Relaxed structures: SrPdAl3

Films of SrPdAl3 with (100) faces were cut to different thicknesses. Each has the bulk's composition, and bare surfaces. The in-plane lattice was held at the bulk's, and all atoms relaxed.

SrPdAl3 (I4mm), relaxed in r2SCAN+rVV10:
{"group": "I4mm", "cell": {"a": 4.341, "c": 11.0}, "sites": [["Al", "2a", 0, 0, 0.3964], ["Al", "4b", 0, 0.5, 0.2465], ["Pd", "2a", 0, 0, 0.6273], ["Sr", "2a", 0, 0, 0.9999]]}

The (100) surface of SrPdAl3 (I4mm), 6.5 Å film, relaxed in r2SCAN:
15
Lattice="11.0229 0 0 0 4.3536 0 0 0 17.3296" pbc="T T F"
Sr 5.528 2.177 6.414
Al 9.844 2.177 6.369
Al 8.319 0 6.638
Pd 1.388 2.177 6.581
Al 2.627 0 6.757
Al 4.467 0 8.665
Pd 6.894 0 8.665
Sr 10.978 0 8.665
Al 2.735 2.177 8.665
Al 8.247 2.177 8.665
Al 2.627 0 10.573
Al 8.319 0 10.692
Pd 1.388 2.177 10.749
Sr 5.528 2.177 10.916
Al 9.844 2.177 10.961

The (100) surface of SrPdAl3 (I4mm), 6.5 Å film, relaxed in PBEsol:
15
Lattice="10.9371 0 0 0 4.3295 0 0 0 17.3296" pbc="T T F"
Al 9.792 2.165 6.376
Sr 5.478 2.165 6.454
Al 8.251 0 6.637
Pd 1.374 2.165 6.59
Al 2.596 0 6.734
Al 4.425 0 8.665
Pd 6.844 0 8.665
Sr 10.893 0 8.665
Al 2.72 2.165 8.665
Al 8.182 2.165 8.665
Al 2.596 0 10.595
Al 8.251 0 10.693
Pd 1.374 2.165 10.739
Sr 5.478 2.165 10.875
Al 9.792 2.165 10.954

The (100) surface of SrPdAl3 (I4mm), 6.5 Å film, relaxed in r2SCAN+rVV10:
15
Lattice="11.0005 0 0 0 4.3405 0 0 0 17.3296" pbc="T T F"
Sr 5.517 2.17 6.412
Al 9.825 2.17 6.364
Al 8.299 0 6.636
Pd 1.382 2.17 6.586
Al 2.623 0 6.755
Al 4.46 0 8.665
Pd 6.881 0 8.665
Sr 10.956 0 8.665
Al 2.733 2.17 8.665
Al 8.232 2.17 8.665
Al 2.623 0 10.575
Al 8.299 0 10.694
Pd 1.382 2.17 10.743
Sr 5.517 2.17 10.917
Al 9.825 2.17 10.965

The (100) surface of SrPdAl3 (I4mm), 8.7 Å film, relaxed in r2SCAN:
20
Lattice="11.0229 0 0 0 4.3536 0 0 0 19.4944" pbc="T T F"
Sr 5.486 2.177 6.414
Al 9.904 2.177 6.408
Al 2.621 0 6.569
Al 8.36 0 6.619
Pd 1.433 2.177 6.557
Al 4.354 0 8.64
Pd 6.87 0 8.579
Sr 0.018 0 8.672
Al 2.68 2.177 8.725
Al 8.243 2.177 8.66
Al 2.732 0 10.834
Al 8.192 0 10.769
Sr 5.53 2.177 10.822
Pd 1.358 2.177 10.915
Al 9.865 2.177 10.854
Pd 6.945 0 12.937
Al 2.849 2.177 12.875
Al 8.132 2.177 12.926
Al 4.392 0 13.086
Sr 10.998 0 13.081

The (100) surface of SrPdAl3 (I4mm), 8.7 Å film, relaxed in PBEsol:
20
Lattice="10.9371 0 0 0 4.3295 0 0 0 19.4944" pbc="T T F"
Al 9.855 2.165 6.409
Sr 5.427 2.165 6.459
Al 2.605 0 6.574
Al 8.291 0 6.608
Pd 1.433 2.165 6.581
Pd 6.811 0 8.57
Sr 0.015 0 8.667
Al 4.326 0 8.664
Al 8.166 2.165 8.651
Al 2.652 2.165 8.753
Al 8.121 0 10.742
Al 2.698 0 10.843
Sr 5.483 2.165 10.827
Al 9.794 2.165 10.83
Pd 1.343 2.165 10.924
Pd 6.901 0 12.914
Al 2.822 2.165 12.886
Al 8.073 2.165 12.92
Sr 10.896 0 13.035
Al 4.386 0 13.085

The (100) surface of SrPdAl3 (I4mm), 8.7 Å film, relaxed in r2SCAN+rVV10:
20
Lattice="11.0005 0 0 0 4.3405 0 0 0 19.4944" pbc="T T F"
Sr 5.475 2.17 6.415
Al 9.886 2.17 6.406
Al 2.619 0 6.569
Al 8.339 0 6.62
Pd 1.429 2.17 6.564
Al 4.346 0 8.644
Pd 6.853 0 8.582
Sr 0.019 0 8.673
Al 2.675 2.17 8.73
Al 8.226 2.17 8.66
Al 2.726 0 10.834
Al 8.175 0 10.765
Sr 5.52 2.17 10.821
Pd 1.353 2.17 10.912
Al 9.847 2.17 10.851
Pd 6.93 0 12.93
Al 2.838 2.17 12.874
Al 8.119 2.17 12.925
Al 4.385 0 13.088
Sr 10.975 0 13.079

The (100) surface of SrPdAl3 (I4mm), 10.8 Å film, relaxed in r2SCAN:
25
Lattice="11.0229 0 0 0 4.3536 0 0 0 21.6591" pbc="T T F"
Sr 5.515 2.177 6.372
Al 9.883 2.177 6.367
Pd 1.42 2.177 6.508
Al 2.645 0 6.575
Al 8.324 0 6.598
Al 4.38 0 8.638
Pd 6.884 0 8.607
Al 2.706 2.177 8.642
Al 8.248 2.177 8.638
Sr 0.004 0 8.653
Al 2.718 0 10.83
Al 8.157 0 10.83
Pd 1.404 2.177 10.83
Sr 5.519 2.177 10.83
Al 9.861 2.177 10.83
Sr 0.004 0 13.006
Al 4.38 0 13.021
Al 2.706 2.177 13.017
Al 8.248 2.177 13.021
Pd 6.884 0 13.052
Al 2.645 0 15.084
Al 8.324 0 15.061
Pd 1.42 2.177 15.151
Sr 5.515 2.177 15.288
Al 9.883 2.177 15.292

The (100) surface of SrPdAl3 (I4mm), 10.8 Å film, relaxed in PBEsol:
25
Lattice="10.9371 0 0 0 4.3295 0 0 0 21.6591" pbc="T T F"
Sr 5.461 2.165 6.423
Al 9.832 2.165 6.378
Pd 1.416 2.165 6.535
Al 2.625 0 6.585
Al 8.247 0 6.591
Pd 6.838 0 8.614
Al 4.363 0 8.663
Sr 10.933 0 8.658
Al 2.678 2.165 8.671
Al 8.176 2.165 8.652
Al 2.684 0 10.83
Al 8.088 0 10.83
Pd 1.381 2.165 10.83
Sr 5.472 2.165 10.83
Al 9.797 2.165 10.83
Al 4.363 0 12.996
Pd 6.838 0 13.046
Sr 10.933 0 13.001
Al 2.678 2.165 12.988
Al 8.176 2.165 13.007
Al 2.625 0 15.074
Al 8.247 0 15.068
Pd 1.416 2.165 15.124
Sr 5.461 2.165 15.236
Al 9.832 2.165 15.281

The (100) surface of SrPdAl3 (I4mm), 10.8 Å film, relaxed in r2SCAN+rVV10:
25
Lattice="11.0005 0 0 0 4.3405 0 0 0 21.6591" pbc="T T F"
Sr 5.501 2.17 6.375
Al 9.866 2.17 6.368
Pd 1.416 2.17 6.519
Al 2.642 0 6.574
Al 8.302 0 6.601
Al 4.374 0 8.644
Pd 6.868 0 8.612
Al 8.23 2.17 8.643
Sr 0.006 0 8.657
Al 2.701 2.17 8.651
Al 2.713 0 10.83
Al 8.142 0 10.83
Pd 1.396 2.17 10.83
Sr 5.51 2.17 10.83
Al 9.844 2.17 10.83
Sr 0.006 0 13.003
Al 4.374 0 13.015
Pd 6.868 0 13.047
Al 2.701 2.17 13.008
Al 8.23 2.17 13.016
Al 2.642 0 15.085
Al 8.302 0 15.058
Pd 1.416 2.17 15.14
Sr 5.501 2.17 15.284
Al 9.866 2.17 15.291

The (100) surface of SrPdAl3 (I4mm), 13.0 Å film, relaxed in r2SCAN:
30
Lattice="11.0229 0 0 0 4.3536 0 0 0 23.8239" pbc="T T F"
Sr 5.491 2.177 6.34
Al 9.89 2.177 6.367
Al 2.651 0 6.5
Pd 1.427 2.177 6.506
Al 8.344 0 6.6
Sr 0.025 0 8.628
Al 4.359 0 8.6
Pd 6.875 0 8.582
Al 8.253 2.177 8.619
Al 2.703 2.177 8.656
Al 2.717 0 10.788
Al 8.197 0 10.751
Sr 5.506 2.177 10.826
Al 9.867 2.177 10.821
Pd 1.407 2.177 10.858
Al 4.356 0 13.003
Pd 6.918 0 12.966
Sr 11.017 0 12.998
Al 8.228 2.177 13.036
Al 2.685 2.177 13.073
Al 2.741 0 15.205
Al 8.215 0 15.167
Pd 1.363 2.177 15.242
Sr 5.536 2.177 15.196
Al 9.87 2.177 15.224
Al 2.832 2.177 17.224
Pd 6.939 0 17.318
Al 8.162 2.177 17.324
Al 4.378 0 17.457
Sr 11.002 0 17.484

The (100) surface of SrPdAl3 (I4mm), 13.0 Å film, relaxed in PBEsol:
30
Lattice="10.9371 0 0 0 4.3295 0 0 0 23.8239" pbc="T T F"
Sr 5.438 2.165 6.396
Al 9.84 2.165 6.38
Al 2.632 0 6.521
Pd 1.425 2.165 6.538
Al 8.268 0 6.597
Sr 0.017 0 8.639
Al 4.339 0 8.633
Pd 6.826 0 8.592
Al 8.181 2.165 8.634
Al 2.677 2.165 8.687
Al 2.686 0 10.808
Al 8.124 0 10.758
Sr 5.454 2.165 10.834
Al 9.807 2.165 10.822
Pd 1.39 2.165 10.866
Al 4.338 0 13.002
Pd 6.859 0 12.958
Sr 10.923 0 12.99
Al 8.155 2.165 13.016
Al 2.655 2.165 13.066
Al 8.146 0 15.137
Al 2.713 0 15.19
Pd 1.358 2.165 15.232
Sr 5.486 2.165 15.185
Al 9.808 2.165 15.191
Al 2.799 2.165 17.227
Pd 6.893 0 17.286
Al 8.1 2.165 17.303
Al 4.371 0 17.444
Sr 10.906 0 17.428

The (100) surface of SrPdAl3 (I4mm), 13.0 Å film, relaxed in r2SCAN+rVV10:
30
Lattice="11.0005 0 0 0 4.3405 0 0 0 23.8239" pbc="T T F"
Sr 5.48 2.17 6.347
Al 9.872 2.17 6.37
Al 2.647 0 6.508
Pd 1.423 2.17 6.522
Al 8.321 0 6.606
Sr 0.025 0 8.635
Al 4.353 0 8.61
Pd 6.859 0 8.592
Al 8.236 2.17 8.627
Al 2.698 2.17 8.669
Al 2.712 0 10.793
Al 8.18 0 10.756
Sr 5.496 2.17 10.829
Al 9.85 2.17 10.824
Pd 1.4 2.17 10.861
Al 4.35 0 13
Pd 6.9 0 12.963
Sr 10.996 0 12.995
Al 8.212 2.17 13.031
Al 2.68 2.17 13.068
Al 2.735 0 15.197
Al 8.198 0 15.155
Pd 1.359 2.17 15.232
Sr 5.525 2.17 15.189
Al 9.853 2.17 15.214
Al 2.821 2.17 17.218
Pd 6.923 0 17.302
Al 8.148 2.17 17.316
Al 4.371 0 17.454
Sr 10.98 0 17.477
